Computed properties of InGaP6O18 (P1)

This crystal was modelled from InP3O9 (Cc) by replacing 50% of the In by Ga in an ordered pattern.

Structure relaxed by PBE in the program VASP. Also run on that structure: the hybrid HSE06@PBE (GPAW).

Computing times, on virtual CPUs of a shared server
Method | k-points | One run
PBE (VASP) | 4×4×3 | not given
r2SCAN+D3(BJ) (GPAW) | 4×4×3 | 72 min on 8 CPUs
HSE06@PBE (GPAW) | 2×2×2 | 6.2 min on 6 CPUs
One run is the wall time to compute the 26-atom cell from scratch, at fixed geometry with those k-points, plus any analysis of its bands, orbitals and charges, which differs between methods.

The formation energy's elemental references include orthorhombic P.

The crystal is triclinic (P1). Its primitive cell in extended XYZ format, in Å:
26
Lattice="7.5258 -0.0308 0.0047 4.6395 5.888 0.0318 -5.2578 -2.4962 7.71" pbc="T T T"
O 0.363 1.587 6.053
O 1.878 0.372 4.514
O 2.329 2.751 4.88
O 6.25 1.293 1.165
O 0.084 -0.307 2.542
O 5.412 2.716 3.143
O 7.372 4.518 2.673
O 9.669 4.439 1.586
O -2.527 -1.216 6.482
O 1.231 1.675 1.38
O -0.448 -1.406 4.998
O 4.941 5.665 0.069
O 4.26 2.714 0.834
O 6.836 3.737 5.355
O 5.438 1.881 6.429
O 2.688 1.134 6.851
O 4.068 0.746 2.354
O 4.82 -0.849 4.026
P -1.925 -1.609 5.163
P 6.742 2.619 6.352
P 1.885 1.387 5.609
P 0.154 0.628 1.371
P 4.133 -0.835 2.583
P 4.996 1.973 1.904
Ga 5.803 4.542 3.872
In 9.797 2.948 0.04

Band gap (eV): PBE gives 4.55, HSE06@PBE gives 6.48
Formation energy (eV/atom): PBE gives −2.087
Volume per atom (Å³): PBE gives 13.21

In PBE the gap is nearly direct; the valence edge is mainly O p. Local-orbital LDA in the program CP2K disagrees on the volume per atom, giving 12.18 Å³.

At 0 K, the machine-learned potential MACE-MPA-0+D3(BJ) finds no imaginary vibration at the zone centre.